Relaxed structures: Sr2CaCoS6

In Sr2CaCoS6, the spins of the Co atoms were started parallel, alternating in sign from one plane of Co to the next, or absent. The atoms, the lattice and the sizes of the moments relaxed in each state.

Sr2CaCoS6 (P21/c), spins ferromagnetic, relaxed in r2SCAN:
{"group": "P2_1/c", "cell": {"a": 5.685, "b": 7.42, "c": 11.69, "beta": 116.06}, "sites": [["Ca", "2a", 0, 0, 0], ["Co", "2d", 0.5, 0, 0.5], ["S", "4e", 0.1343, 0.1074, 0.511], ["S", "4e", 0.2397, 0.5228, 0.77], ["S", "4e", 0.4574, 0.6982, 0.5248], ["Sr", "4e", 0.2866, 0.586, 0.2564]]}

Sr2CaCoS6 (P21/c), spins ferromagnetic, relaxed in PBEsol:
{"group": "P2_1/c", "cell": {"a": 5.566, "b": 7.323, "c": 11.41, "beta": 115.33}, "sites": [["Ca", "2a", 0, 0, 0], ["Co", "2d", 0.5, 0, 0.5], ["S", "4e", 0.1392, 0.1075, 0.5116], ["S", "4e", 0.2346, 0.5173, 0.7726], ["S", "4e", 0.4615, 0.6958, 0.5278], ["Sr", "4e", 0.2951, 0.595, 0.2557]]}

Sr2CaCoS6 (P21/c), spins alternating (001) planes, relaxed in r2SCAN:
{"group": "P2_1/c", "cell": {"a": 5.687, "b": 7.416, "c": 11.697, "beta": 116.09}, "sites": [["Ca", "2a", 0, 0, 0], ["Co", "2d", 0.5, 0, 0.5], ["S", "4e", 0.1344, 0.6074, 0.0111], ["S", "4e", 0.2402, 0.0227, 0.27], ["S", "4e", 0.4573, 0.1981, 0.0248], ["Sr", "4e", 0.2861, 0.0857, 0.7564]]}

Sr2CaCoS6 (P21/c), spins alternating (001) planes, relaxed in PBEsol:
{"group": "P2_1/c", "cell": {"a": 5.567, "b": 7.314, "c": 11.429, "beta": 115.35}, "sites": [["Ca", "2a", 0, 0, 0], ["Co", "2d", 0.5, 0, 0.5], ["S", "4e", 0.1393, 0.6075, 0.0115], ["S", "4e", 0.235, 0.0171, 0.2724], ["S", "4e", 0.4619, 0.1956, 0.0275], ["Sr", "4e", 0.2945, 0.0943, 0.7558]]}

Sr2CaCoS6 (P21/c), no spin, relaxed in r2SCAN:
{"group": "P2_1/c", "cell": {"a": 5.779, "b": 7.109, "c": 11.977, "beta": 117.23}, "sites": [["Ca", "2a", 0, 0, 0], ["Co", "2d", 0.5, 0, 0.5], ["S", "4e", 0.1388, 0.106, 0.5102], ["S", "4e", 0.2533, 0.507, 0.7725], ["S", "4e", 0.4567, 0.6801, 0.5255], ["Sr", "4e", 0.2741, 0.5815, 0.2561]]}

Sr2CaCoS6 (P21/c), no spin, relaxed in PBEsol:
{"group": "P2_1/c", "cell": {"a": 5.625, "b": 7.145, "c": 11.624, "beta": 116.46}, "sites": [["Ca", "2a", 0, 0, 0], ["Co", "2d", 0.5, 0, 0.5], ["S", "4e", 0.1415, 0.1079, 0.5119], ["S", "4e", 0.2465, 0.5057, 0.7746], ["S", "4e", 0.4722, 0.6799, 0.528], ["Sr", "4e", 0.2839, 0.5942, 0.2552]]}

Sr2CaCoS6 (P21/c), no spin, relaxed in HSE06:
{"group": "P2_1/c", "cell": {"a": 5.839, "b": 6.927, "c": 12.203, "beta": 117.78}, "sites": [["Ca", "2a", 0, 0, 0], ["Co", "2d", 0.5, 0, 0.5], ["S", "4e", 0.1377, 0.1062, 0.5089], ["S", "4e", 0.2633, 0.5052, 0.7751], ["S", "4e", 0.4555, 0.6648, 0.5214], ["Sr", "4e", 0.2631, 0.5701, 0.2532]]}
